Relaxed structures: Cu2InGaO4

One point defect at a time was put into Cu2InGaO4: Cu vacancy (site 2 of 2); Li interstitial. The perfect cell has 32 atoms. Its lattice was held, and the atoms relaxed.

A neutral Cu vacancy (site 2 of 2) in Cu2InGaO4 (Pmma), 32-atom cell, spin-polarized, relaxed in r2SCAN:
{"group": "Amm2", "cell": {"a": 11.488, "b": 6.255, "c": 10.936}, "sites": [["Cu", "2a", 0, 0, 0.1814], ["Cu", "2a", 0, 0, 0.6759], ["Cu", "2b", 0.5, 0, 0.316], ["Cu", "4d", 0, 0.2409, 0.3991], ["Cu", "4e", 0.5, 0.2488, 0.6038], ["Ga", "8f", 0.2527, 0.2437, 0.7519], ["In", "4c", 0.2505, 0, 0.4998], ["In", "4c", 0.2528, 0, 0.9983], ["O", "4c", 0.158, 0, 0.6724], ["O", "4c", 0.1609, 0, 0.1755], ["O", "4c", 0.3337, 0, 0.8239], ["O", "4c", 0.3409, 0, 0.3241], ["O", "8f", 0.1581, 0.2465, 0.4051], ["O", "8f", 0.3414, 0.2488, 0.5965]]}

A neutral Cu vacancy (site 2 of 2) in Cu2InGaO4 (Pmma), 32-atom cell, spin-polarized, relaxed in PBEsol:
{"group": "Amm2", "cell": {"a": 11.454, "b": 6.262, "c": 10.944}, "sites": [["Cu", "2a", 0, 0, 0.1829], ["Cu", "2a", 0, 0, 0.6762], ["Cu", "2b", 0.5, 0, 0.3146], ["Cu", "4d", 0, 0.2369, 0.3981], ["Cu", "4e", 0.5, 0.2462, 0.104], ["Ga", "8f", 0.2527, 0.2436, 0.752], ["In", "4c", 0.2512, 0, 0.4999], ["In", "4c", 0.252, 0, 0.9982], ["O", "4c", 0.1579, 0, 0.6723], ["O", "4c", 0.1605, 0, 0.1758], ["O", "4c", 0.3343, 0, 0.8243], ["O", "4c", 0.3413, 0, 0.3239], ["O", "8f", 0.1577, 0.2456, 0.4052], ["O", "8f", 0.3418, 0.2496, 0.5964]]}

A neutral Cu vacancy (site 2 of 2) in Cu2InGaO4 (Pmma), 32-atom cell, spin-polarized, relaxed in r2SCAN+D3(BJ)-ATM:
{"group": "Amm2", "cell": {"a": 11.476, "b": 6.236, "c": 10.899}, "sites": [["Cu", "2a", 0, 0, 0.1811], ["Cu", "2a", 0, 0, 0.6761], ["Cu", "2b", 0.5, 0, 0.3163], ["Cu", "4d", 0, 0.2417, 0.3991], ["Cu", "4e", 0.5, 0.2477, 0.6038], ["Ga", "8f", 0.2528, 0.2437, 0.7519], ["In", "4c", 0.2503, 0, 0.4998], ["In", "4c", 0.2532, 0, 0.9983], ["O", "4c", 0.158, 0, 0.6726], ["O", "4c", 0.1609, 0, 0.1755], ["O", "4c", 0.3345, 0, 0.8238], ["O", "4c", 0.341, 0, 0.3241], ["O", "8f", 0.158, 0.2469, 0.4051], ["O", "8f", 0.3416, 0.2486, 0.5965]]}

A neutral Li interstitial in Cu2InGaO4 (Pmma), 32-atom cell, relaxed in r2SCAN:
33
Lattice="0 6.2545 0 0 -3.1273 -5.468 -11.4878 0 0" pbc="T T T"
In -5.664 3.08 -5.456
In -5.782 -0.047 -5.444
In -0.167 -0.047 -5.419
In -11.444 3.08 -5.439
O -1.075 -1.658 -4.388
O -4.732 -1.589 -4.382
O -4.732 1.494 -4.382
O -1.075 1.563 -4.388
Cu -2.909 -1.638 -4.318
Cu -2.909 1.543 -4.318
Cu -8.586 3.08 -3.974
O -6.777 3.08 -3.558
O -10.522 -0.047 -3.52
Cu -8.67 -0.047 -3.493
O -6.827 -0.047 -3.518
O -10.441 3.08 -3.499
Ga -5.788 1.518 -2.716
Ga -0.084 1.488 -2.713
Ga -5.788 4.642 -2.716
Ga -0.084 4.671 -2.713
Cu -2.924 3.08 -1.969
O -4.735 -0.047 -1.932
Cu -2.9 -0.047 -1.945
O -1.052 -0.047 -1.867
O -4.762 3.08 -1.908
O -1.072 3.08 -1.919
Li -9.607 3.08 -1.836
O -6.781 1.496 -1.012
O -10.452 1.577 -1.032
O -10.452 4.583 -1.032
O -6.781 4.663 -1.012
Cu -8.597 1.192 -0.828
Cu -8.597 4.967 -0.828

A neutral Li interstitial in Cu2InGaO4 (Pmma), 32-atom cell, relaxed in PBEsol:
33
Lattice="0 6.2616 0 0 -3.1308 -5.4718 -11.4544 0 0" pbc="T T T"
In -5.626 3.083 -5.46
In -5.771 -0.047 -5.447
In -0.167 -0.047 -5.422
In -11.431 3.083 -5.443
O -1.081 -1.658 -4.388
O -4.714 -1.585 -4.383
O -4.714 1.49 -4.383
O -1.081 1.563 -4.388
Cu -2.902 -1.632 -4.3
Cu -2.902 1.537 -4.3
Cu -8.56 3.083 -3.965
O -6.763 3.083 -3.572
O -10.482 -0.047 -3.523
Cu -8.645 -0.047 -3.485
O -6.816 -0.047 -3.519
O -10.397 3.083 -3.517
Ga -5.776 1.518 -2.718
Ga -0.079 1.487 -2.715
Ga -5.776 4.648 -2.718
Ga -0.079 4.679 -2.715
Cu -2.892 -0.047 -1.967
Cu -2.915 3.083 -1.986
O -4.717 -0.047 -1.939
O -1.057 -0.047 -1.872
O -4.748 3.083 -1.911
O -1.068 3.083 -1.923
Li -9.578 3.083 -1.835
O -6.768 1.49 -1.007
O -10.408 1.567 -1.025
O -10.408 4.599 -1.025
O -6.768 4.677 -1.007
Cu -8.572 1.196 -0.842
Cu -8.572 4.971 -0.842

A neutral Li interstitial in Cu2InGaO4 (Pmma), 32-atom cell, relaxed in r2SCAN+D3(BJ)-ATM:
33
Lattice="0 6.2355 0 0 -3.1178 -5.4495 -11.4761 0 0" pbc="T T T"
In -5.775 -0.047 -5.424
In -0.17 -0.047 -5.403
In -11.419 3.071 -5.422
In -5.665 3.071 -5.436
O -1.074 -1.656 -4.377
O -4.725 -1.585 -4.367
O -4.725 1.491 -4.367
O -1.074 1.562 -4.377
Cu -2.905 -1.638 -4.308
Cu -2.905 1.543 -4.308
Cu -8.58 3.071 -3.976
O -10.511 -0.047 -3.511
Cu -8.662 -0.047 -3.49
O -6.822 -0.047 -3.506
O -10.433 3.071 -3.481
O -6.773 3.071 -3.54
Ga -5.783 1.513 -2.706
Ga -0.083 1.486 -2.705
Ga -5.783 4.628 -2.706
Ga -0.083 4.655 -2.705
Cu -2.922 3.071 -1.958
O -4.729 -0.047 -1.924
Cu -2.896 -0.047 -1.933
O -1.05 -0.047 -1.86
O -4.755 3.071 -1.9
O -1.077 3.071 -1.913
Li -9.581 3.071 -1.832
O -6.777 1.494 -1.009
O -10.442 1.577 -1.031
O -10.442 4.564 -1.031
O -6.777 4.647 -1.009
Cu -8.591 1.187 -0.811
Cu -8.591 4.954 -0.811
